Relaxed structures: Ir2PtCuAl4

A uniaxial stress strained Ir2PtCuAl4 along [100]. Positive strain is tensile. Indices refer to the conventional cell of the ordered crystal (Pm). The atoms and the rest of the lattice relaxed, so that the only stress is the imposed one.

Ir2PtCuAl4 (Pm), -2% uniaxial strain along [100], relaxed in PBE (VASP):
{"group": "Pm", "cell": {"a": 5.271, "b": 2.896, "c": 7.834, "beta": 106.78}, "sites": [["Al", "1a", 0.2697, 0, 0.4886], ["Al", "1b", 0.1316, 0.5, 0.754], ["Al", "1b", 0.6307, 0.5, 0.7553], ["Al", "1b", 0.8524, 0.5, 0.2453], ["Cu", "1a", 0.4809, 0, 0.9964], ["Ir", "1a", 0.7922, 0, 0.515], ["Ir", "1b", 0.3655, 0.5, 0.2564], ["Pt", "1a", 0.9769, 0, 0.9889]]}

Ir2PtCuAl4 (Pm), -1% uniaxial strain along [100], relaxed in PBE (VASP):
{"group": "Pm", "cell": {"a": 5.325, "b": 2.896, "c": 7.789, "beta": 107.08}, "sites": [["Al", "1a", 0.2687, 0, 0.4883], ["Al", "1b", 0.1323, 0.5, 0.7548], ["Al", "1b", 0.6307, 0.5, 0.7549], ["Al", "1b", 0.851, 0.5, 0.2447], ["Cu", "1a", 0.4813, 0, 0.9963], ["Ir", "1a", 0.7936, 0, 0.5154], ["Ir", "1b", 0.3659, 0.5, 0.2567], ["Pt", "1a", 0.9766, 0, 0.9888]]}

Ir2PtCuAl4 (Pm), +1% uniaxial strain along [100], relaxed in PBE (VASP):
{"group": "Pm", "cell": {"a": 5.432, "b": 2.9, "c": 7.686, "beta": 107.63}, "sites": [["Al", "1a", 0.266, 0, 0.4874], ["Al", "1b", 0.1341, 0.5, 0.7571], ["Al", "1b", 0.6308, 0.5, 0.7539], ["Al", "1b", 0.8471, 0.5, 0.2432], ["Cu", "1a", 0.4814, 0, 0.9952], ["Ir", "1a", 0.7976, 0, 0.5171], ["Ir", "1b", 0.3676, 0.5, 0.2571], ["Pt", "1a", 0.9754, 0, 0.989]]}

Ir2PtCuAl4 (Pm), +2% uniaxial strain along [100], relaxed in PBE (VASP):
{"group": "Pm", "cell": {"a": 5.486, "b": 2.909, "c": 7.613, "beta": 107.9}, "sites": [["Al", "1a", 0.2639, 0, 0.4862], ["Al", "1b", 0.1358, 0.5, 0.759], ["Al", "1b", 0.6305, 0.5, 0.7529], ["Al", "1b", 0.8442, 0.5, 0.2425], ["Cu", "1a", 0.4818, 0, 0.9945], ["Ir", "1a", 0.801, 0, 0.5193], ["Ir", "1b", 0.3687, 0.5, 0.257], ["Pt", "1a", 0.9741, 0, 0.9886]]}

Ir2PtCuAl4 (Pm), +2% uniaxial strain along [100], other dimensions held, relaxed in PBE (VASP):
{"group": "Pm", "cell": {"a": 5.486, "b": 2.897, "c": 7.755, "beta": 107.68}, "sites": [["Al", "1a", 0.2663, 0, 0.4863], ["Al", "1b", 0.133, 0.5, 0.757], ["Al", "1b", 0.6323, 0.5, 0.754], ["Al", "1b", 0.845, 0.5, 0.2431], ["Cu", "1a", 0.4798, 0, 0.9946], ["Ir", "1a", 0.7996, 0, 0.5166], ["Ir", "1b", 0.3687, 0.5, 0.2576], ["Pt", "1a", 0.9752, 0, 0.9908]]}
